Relaxed structures: Ca2LaPt2PdGa3

In Ca2LaPt2PdGa3 at 3 GPa, every La atom was replaced by Y or Pr. Each began in the structure of Ca2LaPt2PdGa3, and the atoms and the lattice relaxed at 3 GPa within its symmetry.

Ca2LaPt2PdGa3 (Amm2), at 3 GPa, relaxed in r2SCAN (our DFT code):
{"group": "Amm2", "cell": {"a": 4.096, "b": 12.328, "c": 7.066}, "sites": [["Ca", "4d", 0, 0.2055, 0.9958], ["Ga", "2b", 0.5, 0, 0.974], ["Ga", "4e", 0.5, 0.1248, 0.3207], ["La", "2a", 0, 0, 0.6261], ["Pd", "2a", 0, 0, 0.203], ["Pt", "4e", 0.5, 0.1698, 0.7002]]}

Ca2LaPt2PdGa3 (Amm2), at 3 GPa, relaxed in PBEsol (VASP):
{"group": "Amm2", "cell": {"a": 4.075, "b": 12.205, "c": 6.994}, "sites": [["Ca", "4d", 0, 0.2061, 0.9958], ["Ga", "2b", 0.5, 0, 0.9713], ["Ga", "4e", 0.5, 0.1249, 0.321], ["La", "2a", 0, 0, 0.6255], ["Pd", "2a", 0, 0, 0.204], ["Pt", "4e", 0.5, 0.1681, 0.7011]]}

Ca2LaPt2PdGa3 (Amm2), at 3 GPa, relaxed in rVV10 (our DFT code):
{"group": "Amm2", "cell": {"a": 3.987, "b": 12.78, "c": 7.305}, "sites": [["Ca", "4d", 0, 0.2031, 0.998], ["Ga", "2b", 0.5, 0, 0.9656], ["Ga", "4e", 0.5, 0.1299, 0.3243], ["La", "2a", 0, 0, 0.6212], ["Pd", "2a", 0, 0, 0.2027], ["Pt", "4e", 0.5, 0.1699, 0.7013]]}

Ca2LaPt2PdGa3 (Amm2), at 3 GPa, relaxed in r2SCAN+SOC (our DFT code):
{"group": "Amm2", "cell": {"a": 4.115, "b": 12.293, "c": 7.034}, "sites": [["Ca", "4d", 0, 0.2059, 0.9961], ["Ga", "2b", 0.5, 0, 0.9731], ["Ga", "4e", 0.5, 0.1252, 0.3205], ["La", "2a", 0, 0, 0.6256], ["Pd", "2a", 0, 0, 0.2025], ["Pt", "4e", 0.5, 0.1694, 0.7011]]}

Ca2LaPt2PdGa3 (Amm2), at 3 GPa, relaxed in SCAN+rVV10 (VASP):
{"group": "Amm2", "cell": {"a": 4.087, "b": 12.178, "c": 6.992}, "sites": [["Ca", "4d", 0, 0.2058, 0.9956], ["Ga", "2b", 0.5, 0, 0.9739], ["Ga", "4e", 0.5, 0.1255, 0.3213], ["La", "2a", 0, 0, 0.6268], ["Pd", "2a", 0, 0, 0.2028], ["Pt", "4e", 0.5, 0.1693, 0.6997]]}

Ca2LaPt2PdGa3 (Amm2), at 3 GPa, relaxed in HSE06 (our DFT code):
{"group": "Amm2", "cell": {"a": 4.114, "b": 12.347, "c": 7.082}, "sites": [["Ca", "4d", 0, 0.2054, 0.9964], ["Ga", "2b", 0.5, 0, 0.9699], ["Ga", "4e", 0.5, 0.1238, 0.3221], ["La", "2a", 0, 0, 0.6254], ["Pd", "2a", 0, 0, 0.2007], ["Pt", "4e", 0.5, 0.1704, 0.7018]]}

Ca2YPt2PdGa3 (Amm2), at 3 GPa, relaxed in r2SCAN (our DFT code):
{"group": "Amm2", "cell": {"a": 3.882, "b": 12.397, "c": 7.153}, "sites": [["Ca", "4d", 0, 0.2046, 0.9993], ["Ga", "2b", 0.5, 0, 0.955], ["Ga", "4e", 0.5, 0.1262, 0.3295], ["Pd", "2a", 0, 0, 0.2046], ["Pt", "4e", 0.5, 0.1647, 0.7013], ["Y", "2a", 0, 0, 0.6169]]}

Ca2YPt2PdGa3 (Amm2), at 3 GPa, relaxed in PBEsol (VASP):
{"group": "Amm2", "cell": {"a": 3.859, "b": 12.292, "c": 7.098}, "sites": [["Ca", "4d", 0, 0.2047, 0.0009], ["Ga", "2b", 0.5, 0, 0.0453], ["Ga", "4e", 0.5, 0.1266, 0.6706], ["Pd", "2a", 0, 0, 0.7946], ["Pt", "4e", 0.5, 0.1642, 0.2986], ["Y", "2a", 0, 0, 0.383]]}

Ca2YPt2PdGa3 (Amm2), at 3 GPa, relaxed in rVV10 (our DFT code):
{"group": "Amm2", "cell": {"a": 3.902, "b": 12.587, "c": 7.278}, "sites": [["Ca", "4d", 0, 0.2035, 0.9999], ["Ga", "2b", 0.5, 0, 0.0469], ["Ga", "4e", 0.5, 0.1278, 0.6698], ["Pd", "2a", 0, 0, 0.7949], ["Pt", "4e", 0.5, 0.1646, 0.2983], ["Y", "2a", 0, 0, 0.3855]]}

Ca2YPt2PdGa3 (Amm2), at 3 GPa, relaxed in r2SCAN+SOC (our DFT code):
{"group": "Amm2", "cell": {"a": 3.89, "b": 12.359, "c": 7.145}, "sites": [["Ca", "4d", 0, 0.2046, 0.0007], ["Ga", "2b", 0.5, 0, 0.0457], ["Ga", "4e", 0.5, 0.1271, 0.6703], ["Pd", "2a", 0, 0, 0.7946], ["Pt", "4e", 0.5, 0.1642, 0.2987], ["Y", "2a", 0, 0, 0.3837]]}

Ca2YPt2PdGa3 (Amm2), at 3 GPa, relaxed in SCAN+rVV10 (VASP):
{"group": "Amm2", "cell": {"a": 3.885, "b": 12.256, "c": 7.071}, "sites": [["Ca", "4d", 0, 0.2049, 0.9993], ["Ga", "2b", 0.5, 0, 0.9552], ["Ga", "4e", 0.5, 0.127, 0.3298], ["Pd", "2a", 0, 0, 0.2046], ["Pt", "4e", 0.5, 0.1644, 0.701], ["Y", "2a", 0, 0, 0.6167]]}

Ca2YPt2PdGa3 (Amm2), at 3 GPa, relaxed in HSE06 (our DFT code):
{"group": "Amm2", "cell": {"a": 3.887, "b": 12.434, "c": 7.184}, "sites": [["Ca", "4d", 0, 0.2045, 0.0006], ["Ga", "2b", 0.5, 0, 0.0462], ["Ga", "4e", 0.5, 0.1258, 0.6697], ["Pd", "2a", 0, 0, 0.7962], ["Pt", "4e", 0.5, 0.1644, 0.2989], ["Y", "2a", 0, 0, 0.3829]]}
